Relaxed structures: LiIrF6

In LiIrF6, one Li atom in 4 was replaced by Na, Mg or Ca. All runs used one cell of 32 atoms, in which the atoms and the lattice relaxed.

LiIrF6 (R-3), spin-polarized, relaxed in PBEsol:
{"group": "R-3", "cell": {"a": 5.161, "c": 13.548}, "sites": [["F", "18f", 0.0135, 0.3947, 0.2472], ["Ir", "3b", 0, 0, 0.5], ["Li", "3a", 0, 0, 0]]}

LiIrF6 (R-3), spin-polarized, relaxed in r2SCAN+D3(BJ):
{"group": "R-3", "cell": {"a": 4.917, "c": 13.568}, "sites": [["F", "18f", 0.0114, 0.6458, 0.2478], ["Ir", "3b", 0, 0, 0.5], ["Li", "3a", 0, 0, 0]]}

Na substituting for Li in LiIrF6 (R-3), 1 in 4, spin-polarized, relaxed in r2SCAN:
{"group": "R-3", "cell": {"a": 10.076, "c": 13.948}, "sites": [["F", "18f", 0.0057, 0.1778, 0.9043], ["F", "18f", 0.0071, 0.8162, 0.7543], ["F", "18f", 0.0083, 0.3588, 0.4128], ["F", "18f", 0.0238, 0.8612, 0.4208], ["Ir", "3b", 0, 0, 0.5], ["Ir", "9d", 0, 0.5, 0.5], ["Li", "9e", 0, 0.5, 0], ["Na", "3a", 0, 0, 0]]}

Na substituting for Li in LiIrF6 (R-3), 1 in 4, spin-polarized, relaxed in PBEsol:
{"group": "R-3", "cell": {"a": 10.516, "c": 13.827}, "sites": [["F", "18f", 0.0027, 0.8031, 0.7592], ["F", "18f", 0.0176, 0.1782, 0.9048], ["F", "18f", 0.0188, 0.3746, 0.4101], ["F", "18f", 0.0417, 0.8787, 0.4208], ["Ir", "3b", 0, 0, 0.5], ["Ir", "9d", 0, 0.5, 0.5], ["Li", "9e", 0, 0.5, 0], ["Na", "3a", 0, 0, 0]]}

Na substituting for Li in LiIrF6 (R-3), 1 in 4, spin-polarized, relaxed in r2SCAN+D3(BJ):
{"group": "R-3", "cell": {"a": 9.935, "c": 13.905}, "sites": [["F", "18f", 0.002, 0.1776, 0.9045], ["F", "18f", 0.0051, 0.3549, 0.4128], ["F", "18f", 0.007, 0.82, 0.7537], ["F", "18f", 0.0199, 0.8567, 0.4205], ["Ir", "3b", 0, 0, 0.5], ["Ir", "9d", 0, 0.5, 0.5], ["Li", "9e", 0, 0.5, 0], ["Na", "3a", 0, 0, 0]]}

Mg substituting for Li in LiIrF6 (R-3), 1 in 4, spin-polarized, relaxed in r2SCAN:
{"group": "R-3", "cell": {"a": 9.998, "c": 13.648}, "sites": [["F", "18f", 0.007, 0.8198, 0.7532], ["F", "18f", 0.0071, 0.3175, 0.7507], ["F", "18f", 0.0149, 0.8544, 0.4193], ["F", "18f", 0.0159, 0.1686, 0.9154], ["Ir", "3b", 0, 0, 0.5], ["Ir", "9d", 0, 0.5, 0.5], ["Li", "9e", 0, 0.5, 0], ["Mg", "3a", 0, 0, 0]]}

Mg substituting for Li in LiIrF6 (R-3), 1 in 4, spin-polarized, relaxed in PBEsol:
{"group": "R-3", "cell": {"a": 10.288, "c": 13.574}, "sites": [["F", "18f", 0.0063, 0.8107, 0.7535], ["F", "18f", 0.0076, 0.3108, 0.7518], ["F", "18f", 0.0228, 0.8628, 0.4195], ["F", "18f", 0.0254, 0.1696, 0.9155], ["Ir", "3b", 0, 0, 0.5], ["Ir", "9d", 0, 0.5, 0.5], ["Li", "9e", 0, 0.5, 0], ["Mg", "3a", 0, 0, 0]]}

Mg substituting for Li in LiIrF6 (R-3), 1 in 4, spin-polarized, relaxed in r2SCAN+D3(BJ):
{"group": "R-3", "cell": {"a": 9.869, "c": 13.624}, "sites": [["F", "18f", 0.0066, 0.823, 0.753], ["F", "18f", 0.0068, 0.3209, 0.7504], ["F", "18f", 0.0117, 0.1683, 0.9154], ["F", "18f", 0.0119, 0.8509, 0.4191], ["Ir", "3b", 0, 0, 0.5], ["Ir", "9d", 0, 0.5, 0.5], ["Li", "9e", 0, 0.5, 0], ["Mg", "3a", 0, 0, 0]]}

Ca substituting for Li in LiIrF6 (R-3), 1 in 4, spin-polarized, relaxed in r2SCAN (doubtful):
{"group": "R-3", "cell": {"a": 10.136, "c": 14.091}, "sites": [["Ca", "3a", 0, 0, 0], ["F", "18f", 0.0007, 0.8276, 0.098], ["F", "18f", 0.0047, 0.3628, 0.4098], ["F", "18f", 0.0067, 0.8149, 0.756], ["F", "18f", 0.0298, 0.8656, 0.4212], ["Ir", "3b", 0, 0, 0.5], ["Ir", "9d", 0, 0.5, 0.5], ["Li", "9e", 0, 0.5, 0]]}

Ca substituting for Li in LiIrF6 (R-3), 1 in 4, spin-polarized, relaxed in PBEsol:
{"group": "R-3", "cell": {"a": 10.58, "c": 13.906}, "sites": [["Ca", "3a", 0, 0, 0], ["F", "18f", 0.0024, 0.8007, 0.7602], ["F", "18f", 0.0142, 0.1749, 0.905], ["F", "18f", 0.0187, 0.3774, 0.4086], ["F", "18f", 0.0461, 0.8827, 0.4211], ["Ir", "3b", 0, 0, 0.5], ["Ir", "9d", 0, 0.5, 0.5], ["Li", "9e", 0, 0.5, 0]]}

Ca substituting for Li in LiIrF6 (R-3), 1 in 4, spin-polarized, relaxed in r2SCAN+D3(BJ):
{"group": "R-3", "cell": {"a": 9.997, "c": 14.057}, "sites": [["Ca", "3a", 0, 0, 0], ["F", "18f", 0.0014, 0.3588, 0.4099], ["F", "18f", 0.0049, 0.8277, 0.0981], ["F", "18f", 0.0069, 0.8185, 0.7551], ["F", "18f", 0.026, 0.8613, 0.421], ["Ir", "3b", 0, 0, 0.5], ["Ir", "9d", 0, 0.5, 0.5], ["Li", "9e", 0, 0.5, 0]]}
